Computed properties of Ba3SrNi2O8 (Amm2)

This crystal was derived from Ba2NiO4 (I4/mmm) by replacing 25% of the Ba by Sr in an ordered pattern.

Method
We optimised the atoms and lattice with plane-wave PBEsol in VASP, keeping the symmetry. We then ran the hybrid HSE06 (VASP) and r2SCAN (VASP) on the result. For comparison we relaxed it with the machine-learned potential PET-OMat-S.

Computing times, on virtual CPUs of a shared Intel Xeon server
Method | k-points | One run
PBEsol (VASP) | 6×5×6 | not given
r2SCAN (VASP) | 6×5×6 | not given
HSE06 (VASP) | 3×3×3 | not given
PET-OMat-S | n/a | under 1 s on 1 CPU
PBEsol+DMFT (w2dynamics) | 8×6×8 | 16 min on 8 CPUs
One run is the wall time to compute the 14-atom cell from scratch, at fixed geometry with those k-points, plus any analysis of its bands, orbitals and charges, which differs between methods. DMFT's k-points and times are for primitive cells, which can have fewer atoms, and one run covers its bands and all the iterations of its loop.

The density of states is a broadened average over interpolated bands, and can be 20% or more from the value at the Fermi level itself. The spins were started parallel, and another order may lie lower.

Structure
Orthorhombic, Amm2 (No. 38), with a = 5.509 Å, b = 5.506 Å, c = 12.691 Å
O 8f (0.246, 0.253, 0.0027), 2a (0, 0, 0.8473), 2b (1/2, 0, 0.3530), 2b (1/2, 0, 0.6498), 2a (0, 0, 0.1478)
Ni 2a (0, 0, 0.9985), 2b (1/2, 0, 0.5007)
Sr 2a (0, 0, 0.6349)
Ba 2b (1/2, 0, 0.1431), 2b (1/2, 0, 0.8577), 2a (0, 0, 0.3564)

Properties
Property | Method and value
Formation energy (eV/atom) | PBEsol gives −1.991
Spin moment per atom (μB) | PBEsol gives 0.08, HSE06 gives 0.02, r2SCAN gives 0.09
Volume per atom (Å³) | PBEsol gives 13.75, PET-OMat-S gives 15.03
Bulk modulus (GPa) | PET-OMat-S gives 84
Density of states within 0.4 eV of E_F (states/eV per atom) | PBEsol gives 0.94, r2SCAN gives 0.73

It has no band gap in PBEsol, and the states at the Fermi level are mainly O p and Ni d. Dynamical mean-field theory (PBEsol+DMFT in w2dynamics; U = 8.9 eV and J = 0.93 eV on Ni d; a static U of 8 eV on O p) describes the paramagnet at 600 K. Such results depend on U and J, and some true Mott insulators stay metals. The paramagnet is a semimetal, or has a gap too narrow to survive at this temperature. It has no large unscreened d moment.

Stability
At 0 K, PET-OMat-S finds no imaginary vibration in a supercell of 56 atoms. Its PBEsol energy of mixing from Ba2NiO4 and Sr2NiO4 in the I4/mmm structure is +7 meV/atom.